Relaxed structures: RuRhCo2

Biaxial strain was applied to RuRhCo2 in the (010) plane. Positive strain is tensile. Indices refer to the conventional cell of the ordered crystal (Cm). The atoms and the rest of the lattice relaxed, so that the only stress is the imposed one.

RuRhCo2 (Cm), -2% biaxial strain in the (010) plane, spin-polarized, relaxed in PBE (VASP):
{"group": "Cm", "cell": {"a": 9.286, "b": 2.697, "c": 4.394, "beta": 117.94}, "sites": [["Co", "2a", 0.1295, 0, 0.7999], ["Co", "2a", 0.3688, 0.5, 0.1972], ["Rh", "2a", 0.1216, 0.5, 0.3016], ["Ru", "2a", 0.3801, 0, 0.7014]]}

RuRhCo2 (Cm), -1% biaxial strain in the (010) plane, spin-polarized, relaxed in PBE (VASP):
{"group": "Cm", "cell": {"a": 9.381, "b": 2.671, "c": 4.438, "beta": 117.94}, "sites": [["Co", "2a", 0.1309, 0, 0.8009], ["Co", "2a", 0.3708, 0.5, 0.202], ["Rh", "2a", 0.3781, 0, 0.7], ["Ru", "2a", 0.1201, 0.5, 0.297]]}

RuRhCo2 (Cm), +1% biaxial strain in the (010) plane, spin-polarized, relaxed in PBE (VASP):
{"group": "Cm", "cell": {"a": 9.57, "b": 2.629, "c": 4.528, "beta": 117.94}, "sites": [["Co", "2a", 0.1287, 0, 0.7951], ["Co", "2a", 0.3695, 0.5, 0.2023], ["Rh", "2a", 0.1224, 0.5, 0.297], ["Ru", "2a", 0.3794, 0, 0.7056]]}

RuRhCo2 (Cm), +2% biaxial strain in the (010) plane, spin-polarized, relaxed in PBE (VASP):
{"group": "Cm", "cell": {"a": 9.665, "b": 2.612, "c": 4.573, "beta": 117.94}, "sites": [["Co", "2a", 0.1304, 0, 0.7965], ["Co", "2a", 0.3714, 0.5, 0.206], ["Rh", "2a", 0.3774, 0, 0.7043], ["Ru", "2a", 0.1208, 0.5, 0.2932]]}

RuRhCo2 (Cm), +2% biaxial strain in the (010) plane, other dimensions held, spin-polarized, relaxed in PBE (VASP):
{"group": "Cm", "cell": {"a": 9.665, "b": 2.649, "c": 4.573, "beta": 117.94}, "sites": [["Co", "2a", 0.1286, 0, 0.7949], ["Co", "2a", 0.3697, 0.5, 0.2027], ["Rh", "2a", 0.1226, 0.5, 0.2967], ["Ru", "2a", 0.379, 0, 0.7057]]}
